Relaxed structures: Mn3Ga

In Mn3Ga, every Ga atom was replaced by Al, Sn or Ir. Each began in the structure of Mn3Ga, and the atoms and the lattice relaxed within its symmetry.

Mn3Ga (P63/mmc), spin-polarized, relaxed in PBEsol (VASP):
{"group": "P6_3/mmc", "cell": {"a": 5.064, "c": 4.089}, "sites": [["Ga", "2d", "1/3", "2/3", 0.75], ["Mn", "6h", 0.1593, 0.3186, 0.25]]}

Mn3Al (P63/mmc), spin-polarized, not the ground state, relaxed in PBEsol (VASP):
{"group": "P6_3/mmc", "cell": {"a": 5.087, "c": 4.089}, "sites": [["Al", "2d", "1/3", "2/3", 0.75], ["Mn", "6h", 0.1582, 0.3165, 0.25]]}

Mn3Al (P63/mmc), spin-polarized, not the ground state, relaxed in LDA (our DFT code) (doubtful):
{"group": "P6_3/mmc", "cell": {"a": 4.944, "c": 4.097}, "sites": [["Al", "2d", "1/3", "2/3", 0.75], ["Mn", "6h", 0.1651, 0.3302, 0.25]]}

Mn3Al (P63/mmc), spin-polarized, not the ground state, relaxed in r2SCAN+rVV10 (our DFT code) (doubtful):
{"group": "P6_3/mmc", "cell": {"a": 5.45, "c": 4.381}, "sites": [["Al", "2d", "1/3", "2/3", 0.75], ["Mn", "6h", 0.168, 0.336, 0.25]]}

Mn3Sn (P63/mmc), spin-polarized, relaxed in PBEsol (VASP):
{"group": "P6_3/mmc", "cell": {"a": 5.368, "c": 4.248}, "sites": [["Mn", "6h", 0.1509, 0.3018, 0.25], ["Sn", "2d", "1/3", "2/3", 0.75]]}

Mn3Sn (P63/mmc), spin-polarized, relaxed in LDA (our DFT code):
{"group": "P6_3/mmc", "cell": {"a": 5.318, "c": 4.167}, "sites": [["Mn", "6h", 0.1487, 0.2974, 0.25], ["Sn", "2d", "1/3", "2/3", 0.75]]}

Mn3Ir (P63/mmc), relaxed in PBEsol (VASP):
{"group": "P6_3/mmc", "cell": {"a": 5.107, "c": 3.996}, "sites": [["Ir", "2d", "1/3", "2/3", 0.75], ["Mn", "6h", 0.1567, 0.3133, 0.25]]}

Mn3Ir (P63/mmc), relaxed in r2SCAN+rVV10 (our DFT code):
{"group": "P6_3/mmc", "cell": {"a": 5.113, "c": 3.994}, "sites": [["Ir", "2d", "1/3", "2/3", 0.75], ["Mn", "6h", 0.156, 0.312, 0.25]]}

Mn3Al (P63/mmc), held on the lattice of Mn3Ga, spin-polarized, relaxed in PBEsol (VASP):
{"group": "P6_3/mmc", "cell": {"a": 5.064, "c": 4.089}, "sites": [["Al", "2d", "1/3", "2/3", 0.75], ["Mn", "6h", 0.1587, 0.3173, 0.25]]}

Mn3Al (P63/mmc), held on the lattice of Mn3Ga, spin-polarized, relaxed in LDA (our DFT code) (doubtful):
{"group": "P6_3/mmc", "cell": {"a": 4.991, "c": 4.045}, "sites": [["Al", "2d", "1/3", "2/3", 0.75], ["Mn", "6h", 0.1624, 0.3249, 0.25]]}

Mn3Al (P63/mmc), held on the lattice of Mn3Ga, spin-polarized, relaxed in r2SCAN+rVV10 (our DFT code) (doubtful):
{"group": "P6_3/mmc", "cell": {"a": 5.439, "c": 4.421}, "sites": [["Al", "2d", "1/3", "2/3", 0.75], ["Mn", "6h", 0.168, 0.336, 0.25]]}
